Relaxed structures: LaTe

In LaTe, one La atom in 16 was replaced by Sc, Y or Hf. All runs used one cell of 32 atoms, in which the atoms and the lattice relaxed.

Sc substituting for La in LaTe (Fm-3m), 1 in 16, relaxed in PBE:
{"group": "Im-3m", "cell": {"a": 12.914}, "sites": [["La", "6b", 0, 0, 0.5], ["La", "24h", 0, 0.2503, 0.2503], ["Sc", "2a", 0, 0, 0], ["Te", "8c", 0.25, 0.25, 0.25], ["Te", "12d", 0, 0.25, 0.5], ["Te", "12e", 0, 0, 0.2387]]}

Y substituting for La in LaTe (Fm-3m), 1 in 16, relaxed in PBE:
{"group": "Im-3m", "cell": {"a": 12.938}, "sites": [["La", "6b", 0, 0, 0.5], ["La", "24h", 0, 0.2503, 0.2503], ["Te", "8c", 0.25, 0.25, 0.25], ["Te", "12d", 0, 0.25, 0.5], ["Te", "12e", 0, 0, 0.2437], ["Y", "2a", 0, 0, 0]]}

Hf substituting for La in LaTe (Fm-3m), 1 in 16, relaxed in PBE:
{"group": "Im-3m", "cell": {"a": 12.893}, "sites": [["Hf", "2a", 0, 0, 0], ["La", "6b", 0, 0, 0.5], ["La", "24h", 0, 0.2499, 0.2499], ["Te", "8c", 0.25, 0.25, 0.25], ["Te", "12d", 0, 0.25, 0.5], ["Te", "12e", 0, 0, 0.2361]]}
